Relaxed structures: SrPd2GaSi

One point defect at a time was put into SrPd2GaSi: Si vacancy; Pd vacancy (4-fold site). The perfect cell has 40 atoms. Its lattice was held, and the atoms relaxed.

A neutral Si vacancy in SrPd2GaSi (P4/nmm), 40-atom cell, relaxed in r2SCAN:
{"group": "I4mm", "cell": {"a": 8.712, "c": 20.195}, "sites": [["Ga", "8d", 0, 0.2517, 0.7519], ["Ga", "8d", 0, 0.2686, 0.2482], ["Pd", "2a", 0, 0, 0.2914], ["Pd", "2a", 0, 0, 0.8199], ["Pd", "4b", 0, 0.5, 0.3253], ["Pd", "8c", 0.2485, 0.2485, 0.6797], ["Pd", "8d", 0, 0.2427, 0.9988], ["Pd", "8d", 0, 0.2705, 0.5051], ["Si", "2a", 0, 0, 0.9376], ["Si", "4b", 0, 0.5, 0.4429], ["Si", "8c", 0.2486, 0.2486, 0.558], ["Sr", "2a", 0, 0, 0.1253], ["Sr", "2a", 0, 0, 0.624], ["Sr", "4b", 0, 0.5, 0.1222], ["Sr", "8c", 0.2387, 0.2387, 0.3783]]}

A neutral Si vacancy in SrPd2GaSi (P4/nmm), 40-atom cell, relaxed in PBEsol:
{"group": "I4mm", "cell": {"a": 8.598, "c": 20.251}, "sites": [["Ga", "8d", 0, 0.2529, 0.7518], ["Ga", "8d", 0, 0.2688, 0.2479], ["Pd", "2a", 0, 0, 0.294], ["Pd", "2a", 0, 0, 0.8194], ["Pd", "4b", 0, 0.5, 0.3267], ["Pd", "8c", 0.2484, 0.2484, 0.6791], ["Pd", "8d", 0, 0.244, 0.9991], ["Pd", "8d", 0, 0.2603, 0.5038], ["Si", "2a", 0, 0, 0.9367], ["Si", "4b", 0, 0.5, 0.4443], ["Si", "8c", 0.2497, 0.2497, 0.5588], ["Sr", "2a", 0, 0, 0.126], ["Sr", "2a", 0, 0, 0.6249], ["Sr", "4b", 0, 0.5, 0.1211], ["Sr", "8c", 0.2389, 0.2389, 0.378]]}

A neutral Pd vacancy (4-fold site) in SrPd2GaSi (P4/nmm), 40-atom cell, relaxed in r2SCAN:
{"group": "I-4m2", "cell": {"a": 8.712, "c": 20.195}, "sites": [["Ga", "2c", 0, 0.5, 0.25], ["Ga", "2d", 0, 0.5, 0.75], ["Ga", "4e", 0, 0, 0.2488], ["Ga", "8h", 0.2494, 0.2506, 0.25], ["Pd", "2b", 0, 0, 0.5], ["Pd", "4f", 0, 0.5, 0.5008], ["Pd", "8g", 0.2474, 0.2474, 0.5], ["Pd", "8i", 0, 0.25, 0.6806], ["Pd", "8i", 0, 0.2504, 0.1773], ["Si", "8i", 0, 0.2495, 0.5597], ["Si", "8i", 0, 0.2521, 0.0552], ["Sr", "8i", 0, 0.244, 0.8791], ["Sr", "8i", 0, 0.2502, 0.3759]]}

A neutral Pd vacancy (4-fold site) in SrPd2GaSi (P4/nmm), 40-atom cell, relaxed in PBEsol:
{"group": "I-4m2", "cell": {"a": 8.598, "c": 20.251}, "sites": [["Ga", "2c", 0, 0.5, 0.25], ["Ga", "2d", 0, 0.5, 0.75], ["Ga", "4e", 0, 0, 0.2514], ["Ga", "8h", 0.2486, 0.2514, 0.75], ["Pd", "2a", 0, 0, 0], ["Pd", "4f", 0, 0.5, 0.001], ["Pd", "8g", 0.246, 0.246, 0], ["Pd", "8i", 0, 0.2493, 0.1806], ["Pd", "8i", 0, 0.2505, 0.6763], ["Si", "8i", 0, 0.2479, 0.5545], ["Si", "8i", 0, 0.2497, 0.0608], ["Sr", "8i", 0, 0.2451, 0.3787], ["Sr", "8i", 0, 0.2513, 0.8763]]}
